Computed properties of ScAu2Si2 (I4/mmm)

This crystal was derived from EuNi2Si2 (I4/mmm) by replacing Eu by Sc, then replacing Ni by Au.

We optimised the atoms and lattice with plane-wave r2SCAN, keeping the symmetry. For comparison we relaxed it with PBEsol, the machine-learned potential SevenNet-l3i5 and the hybrid HISS.

Computing times, on virtual CPUs of a shared AMD EPYC server
Method | k-points | One run
r2SCAN | 10×10×10 | 46 s on 1 CPU
PBEsol | 10×10×10 | 32 s on 1 CPU
r2SCAN (second run) | 10×10×10 | 37 s on 1 CPU
HSE06 | 8×8×8 | 86 s on 4 CPUs
HISS | 8×8×8 | 80 s on 4 CPUs
SevenNet-l3i5 | n/a | under 1 s on 1 CPU
One run is the wall time to compute the 5-atom cell from scratch, at fixed geometry with those k-points, plus any analysis of its bands, orbitals and charges, which differs between methods.

HISS tends to make a metal's bands too wide and its moments too large, so a GGA is often nearer to measurement. HISS is a doubly range-separated hybrid on PBE, with exact exchange only at middle range. The density of states is a broadened average over interpolated bands, and can be 20% or more from the value at the Fermi level itself.

The crystal is tetragonal (I4/mmm). Its primitive cell in POSCAR format:
ScAu2Si2
1.0
-4.1542 0 0
0 4.1542 0
-2.0771 -2.0771 -5.0876
Si Au Sc
2 2 1
Direct
0.3898 0.6102 0.2203
0.6102 0.3898 0.7797
0.25 0.25 0.5
0.75 0.75 0.5
0 0 0

At 0 K, r2SCAN finds no imaginary vibration at the zone centre, though the hybrid HSE06 in a DFT program finds almost no stiffness against one strain.

Property | Method and value
Formation energy (eV/atom) | r2SCAN gives −0.407, PBEsol gives −0.460, SevenNet-l3i5 gives −0.378
Volume per atom (Å³) | r2SCAN gives 17.56, PBEsol gives 17.28, SevenNet-l3i5 gives 18.14, HISS gives 17.36
Bulk modulus (GPa) | PBEsol gives 132
Density of states at E_F (states/eV per atom) | r2SCAN gives 0.25, PBEsol gives 0.27, HISS gives 0.18
Highest phonon at Γ (cm⁻¹) | r2SCAN gives 531, PBEsol gives 534, SevenNet-l3i5 gives 512, HISS gives 559

It has no band gap in r2SCAN, and the states at the Fermi level are mainly Sc d and Si p. It has none in HSE06 or HISS either.